Zr2Pt7 (C2/m)

Zr2Pt7 was built from Zr2Ni7 (C2/m) by replacing Ni by Pt.

VASP relaxed the cell in PBEsol, with PBE PAW potentials (Zr_sv, Pt), a 450 eV cutoff, Gaussian smearing of 0.1 eV. A copy was also relaxed with the machine-learned potential MACE-MPA-0.

Computing times, on virtual CPUs of a shared Intel Xeon server
Method | k-points | One run
PBEsol (VASP) | 9×9×6 | 2.4 min on 4 CPUs
r2SCAN (VASP) | 9×9×6 | 4.1 min on 12 CPUs
MACE-MPA-0 | n/a | under 1 s on 1 CPU
One run is the wall time to compute the 9-atom cell from scratch, at fixed geometry with those k-points, plus any analysis of its bands, orbitals and charges, which differs between methods.

A machine-learned potential finds that this structure, once disturbed, distorts and gains at least 49 meV per atom. The density of states is a broadened average over interpolated bands, and can be 20% or more from the value at the Fermi level itself.

data_Zr2Pt7
_symmetry_space_group_name_H-M 'C2/m'
_symmetry_Int_Tables_number 12
_cell_length_a 5.09
_cell_length_b 8.967
_cell_length_c 6.775
_cell_angle_alpha 90
_cell_angle_beta 105.65
_cell_angle_gamma 90
loop_
_atom_site_label
_atom_site_fract_x
_atom_site_fract_y
_atom_site_fract_z
Pt1 0 0 0
Pt2 0.25 0.25 0
Pt3 0.138 0.1569 0.352
Zr1 0.6154 0 0.2777

Method | Formation energy (eV/atom) | Volume per atom (Å³) | Bulk modulus (GPa) | Density of states at E_F (states/eV per atom)
PBEsol | −0.751 | 16.54 | n/a | 0.63
MACE-MPA-0 | −0.740 | 17.30 | 191 | n/a

It has no band gap in PBEsol, and the states at the Fermi level are mainly Pt d.

At 0 K, MACE-MPA-0 finds it unstable, with imaginary vibration at the zone centre (down to 71i cm⁻¹).